Relaxed structures: Ge3Si3N8

The amount of Al in Ge3Si3N8 was varied, by putting it in place of one Ge atom in cells of 56 and 28 atoms. In each cell the atoms and the lattice relaxed.

Al substituting for Ge in Ge3Si3N8 (P-6), 8.33% Al, spin-polarized, relaxed in PBEsol:
56
Lattice="7.8542 -0.006 0 -3.9323 6.7917 0 0 0 11.9648" pbc="T T T"
Si 5.285 1.177 0.995
Si 2.307 1.623 0.978
N -1.114 2.142 0.971
N 3.92 2.26 0.96
Si 4.153 3.986 0.968
N 2.622 4.743 0.967
N -1.527 6.677 0.977
N 5.298 0.281 2.47
N 1.496 2.063 2.47
Ge -0.247 2.718 2.47
N 4.955 4.433 2.47
N -0.007 4.529 2.47
Al 1.709 5.246 2.47
Ge -1.471 5.622 2.47
Si 5.285 1.177 3.944
Si 2.307 1.623 3.961
N -1.114 2.142 3.969
N 3.92 2.26 3.979
Si 4.153 3.986 3.971
N 2.622 4.743 3.972
N -1.527 6.677 3.963
Ge 1.72 5.232 5.44
N 5.293 0.266 5.459
N 1.502 2.066 5.464
Ge -0.24 2.703 5.457
N 4.986 4.435 5.467
N 0.006 4.528 5.457
Ge -1.461 5.642 5.456
Si 5.286 1.181 6.95
Si 2.31 1.622 6.955
N -1.112 2.14 6.957
N 3.924 2.264 6.961
Si 4.179 3.984 6.955
N 2.625 4.763 6.96
N -1.511 6.679 6.956
N 5.293 0.267 8.452
N 1.507 2.071 8.452
Ge -0.238 2.7 8.452
N 4.975 4.444 8.452
N 0.002 4.525 8.452
Ge 1.702 5.236 8.452
Ge -1.461 5.642 8.452
Si 2.31 1.622 9.949
N -1.112 2.14 9.947
N 3.924 2.264 9.943
Si 4.179 3.984 9.949
N 2.625 4.763 9.944
N -1.511 6.679 9.948
Si 5.286 1.181 9.954
N 5.293 0.266 11.445
N 1.502 2.066 11.44
Ge -0.24 2.703 11.447
N 4.986 4.435 11.437
N 0.006 4.528 11.447
Ge -1.461 5.642 11.448
Ge 1.72 5.232 11.464

Al substituting for Ge in Ge3Si3N8 (P-6), 16.7% Al, spin-polarized, relaxed in PBEsol:
28
Lattice="0 0 5.9826 7.8685 -0.0086 0 3.9268 6.7827 0" pbc="T T T"
Si 5.295 1.181 0.987
Si 2.315 1.618 0.975
N 6.753 2.139 0.971
N 3.926 2.261 0.962
Si 4.156 3.989 0.965
N 10.49 4.735 0.972
N 6.35 6.663 0.977
N 5.311 0.289 2.47
N 1.501 2.053 2.47
Ge 7.626 2.704 2.47
N 4.958 4.437 2.47
N 7.861 4.517 2.47
Al 9.576 5.241 2.47
Ge 6.394 5.609 2.47
Si 5.295 1.181 3.953
Si 2.315 1.618 3.964
N 6.753 2.139 3.968
N 3.926 2.261 3.977
Si 4.156 3.989 3.974
N 10.49 4.735 3.967
N 6.35 6.663 3.962
N 5.306 0.272 5.461
N 1.502 2.051 5.461
Ge 7.633 2.689 5.461
N 4.999 4.428 5.461
N 7.883 4.52 5.461
Ge 9.613 5.228 5.461
Ge 6.404 5.628 5.461
